Computed properties of SiGe3C2O2S2 (P1)

This crystal was derived from Ge2COS (Cc; itself made from Si2N2O by substitution) by replacing 25% of the Ge by Si in an ordered pattern.

Method
GPAW relaxed the cell in PBE, with GPAW's PBE PAW data sets, plane waves to 800 eV, Gaussian smearing of 0.02 eV. That geometry also served for the hybrid r2SCAN0 (VASP). A copy was also relaxed with the machine-learned potential MACE-MPA-0.

Computing times, on virtual CPUs of a shared server
Method | k-points | One run
PBE (GPAW) | 5×5×5 | 2.5 min on 4 CPUs
LAK (VASP) | 5×5×5 | not given
r2SCAN0 (VASP) | 3×3×3 | not given
MACE-MPA-0 | n/a | under 1 s on 1 CPU
One run is the wall time to compute the 10-atom cell from scratch, at fixed geometry with those k-points, plus any analysis of its bands, orbitals and charges, which differs between methods.

The r2SCAN0 k-mesh misses a band edge, which was reached by a step of 0.13 eV along the PBE bands. The formation energy's elemental references include diamond-cubic C and the S8 molecule.

Structure
The crystal is triclinic (P1). Its primitive cell in fractional coordinates:
a, b, c = 5.8, 5.835, 5.675 Å; α, β, γ = 91.91°, 92.03°, 67.23°
C 0.07 0.3138 0.6043
C 0.3042 0.0897 0.124
O 0.7727 0.2407 0.1922
O 0.2596 0.7447 0.6935
S 0.9749 0.6605 0.1497
S 0.6716 0.9852 0.6527
Si 0.0322 0.275 0.2892
Ge 0.0205 0.6264 0.7399
Ge 0.2663 0.0426 0.7929
Ge 0.628 0.0214 0.2468

Properties
Band gap (eV): PBE gives 1.78, r2SCAN0 gives 3.78
Formation energy (eV/atom): PBE gives −0.326, MACE-MPA-0 gives −0.376
Volume per atom (Å³): PBE gives 17.69, MACE-MPA-0 gives 17.32
Bulk modulus (GPa): MACE-MPA-0 gives 44

In PBE the gap is nearly direct.

Stability
At 0 K, MACE-MPA-0 finds no imaginary vibration in a supercell of 80 atoms. Its PBE energy of mixing from Ge2COS and Si2COS in the Cc structure is −11 meV/atom.